Tetragonal Mg4RhCd from first principles

Mg4RhCd was derived from Mg4RhAg (P4/mmm) by replacing Ag by Cd.

How was it computed?
Structure relaxed by r2SCAN in our DFT code. Relaxed separately: the hybrid HSE06 (our DFT code), PBEsol (our DFT code) and the machine-learned potential PET-OMAD-S.

Computing times, on virtual CPUs of a shared AMD EPYC server
Method | k-points | One run
r2SCAN (our DFT code) | 11×11×4 | 37 s on 1 CPU
r2SCAN (VASP) | 11×11×4 | not given
PBEsol (our DFT code) | 11×11×4 | 26 s on 1 CPU
r2SCAN+SOC (VASP) | 11×11×4 | not given
SCAN+rVV10 (VASP) | 11×11×4 | not given
HSE06 (our DFT code) | 9×9×3 | 32 s on 4 CPUs
PET-OMAD-S | n/a | under 1 s on 1 CPU
One run is the wall time to compute the 6-atom cell from scratch, at fixed geometry with those k-points, plus any analysis of its bands, orbitals and charges, which differs between methods.

HSE06 tends to make a metal's bands too wide and its moments too large, so a GGA is often nearer to measurement. The density of states is a broadened average over interpolated bands, and can be 20% or more from the value at the Fermi level itself.

What does the calculation predict?
Property | Method and value
Formation energy (eV/atom) | r2SCAN gives −0.243, HSE06 gives −0.297, PBEsol gives −0.213, PET-OMAD-S gives −0.219
Volume per atom (Å³) | r2SCAN gives 18.91, HSE06 gives 19.02, PBEsol gives 18.52, PET-OMAD-S gives 18.42
Bulk modulus (GPa) | HSE06 gives 57, PET-OMAD-S gives 59
Density of states at E_F (states/eV per atom) | r2SCAN gives 0.29, HSE06 gives 0.26, PBEsol gives 0.36
Highest phonon at Γ (cm⁻¹) | r2SCAN gives 346, HSE06 gives 345, PBEsol gives 349, PET-OMAD-S gives 346

It has no band gap in r2SCAN. It has none in HSE06 either.

What is known of its stability?
At 0 K, r2SCAN finds no imaginary vibration at the zone centre.

Where are the atoms?
The crystal is tetragonal (P4/mmm). Its primitive cell in JSON:
{"lattice_angstrom": [[3.265, 0.0, 0.0], [0.0, 3.265, 0.0], [0.0, 0.0, 10.643]], "species": ["Mg", "Mg", "Mg", "Mg", "Rh", "Cd"], "fractional": [[0.0, 0.0, 0.3206], [0.0, 0.0, 0.6794], [0.5, 0.5, 0.1296], [0.5, 0.5, 0.8704], [0.0, 0.0, 0.0], [0.5, 0.5, 0.5]]}